Trigonal Sc4AgCu2Zn from first principles

The starting structure is a calculated one from the Alexandria database (agm004797340).

How was it computed?
The geometry is from r2SCAN (our DFT code, 500 eV cutoff) under symmetry constraints. Values from the hybrid HSE06 (our DFT code), PBEsol (our DFT code) and the machine-learned potential PET-MAD-S 1.6 follow a separate relaxation.

Computing times, on virtual CPUs of a shared AMD EPYC server
Method | k-points | One run
r2SCAN (our DFT code) | 9×9×9 | 70 s on 1 CPU
PBEsol (our DFT code) | 9×9×9 | 46 s on 1 CPU
rMS-RPBEl (VASP) | 9×9×9 | not given
r2SCAN+SOC (our DFT code) | 9×9×9 | 1.9 min on 2 CPUs
HSE06 (our DFT code) | 7×7×7 | 58 s on 8 CPUs
PET-MAD-S 1.6 | n/a | under 1 s on 1 CPU
One run is the wall time to compute the 8-atom cell from scratch, at fixed geometry with those k-points, plus any analysis of its bands, orbitals and charges, which differs between methods.

HSE06 tends to make a metal's bands too wide and its moments too large, so a GGA is often nearer to measurement. The density of states is a broadened average over interpolated bands, and can be 20% or more from the value at the Fermi level itself.

Where are the atoms?
The crystal is trigonal (R-3m). Its primitive cell in extended XYZ format, in Å:
8
Lattice="-4.6755 0 0 2.3377 -4.0491 0 2.3377 1.3497 7.6515" pbc="T T T"
Sc 0 0 2.906
Sc 0 -2.699 4.746
Sc -2.338 -1.35 0.996
Sc 2.338 -1.35 6.655
Cu 0 0 5.703
Cu 0 -2.699 1.949
Zn 2.338 -1.35 3.826
Ag 0 0 0

What does the calculation predict?
Formation energy (eV/atom): r2SCAN gives −0.306, HSE06 gives −0.303, PBEsol gives −0.292, PET-MAD-S 1.6 gives −0.309
Volume per atom (Å³): r2SCAN gives 18.11, HSE06 gives 18.52, PBEsol gives 17.63, PET-MAD-S 1.6 gives 18.20
Bulk modulus (GPa): r2SCAN gives 90, HSE06 gives 85, PBEsol gives 93, PET-MAD-S 1.6 gives 79
Density of states at E_F (states/eV per atom): r2SCAN gives 0.67, HSE06 gives 0.54, PBEsol gives 0.77
Shear modulus (GPa): r2SCAN gives 41, HSE06 gives 43, PBEsol gives 39, PET-MAD-S 1.6 gives 41
Debye temperature from elasticity (K): r2SCAN gives 347, HSE06 gives 356, PBEsol gives 337, PET-MAD-S 1.6 gives 345

It has no band gap in r2SCAN, and the states at the Fermi level are mainly Sc d. It has none in HSE06 either.

What is known of its stability?
At 0 K, PBEsol finds no imaginary vibration at the zone centre.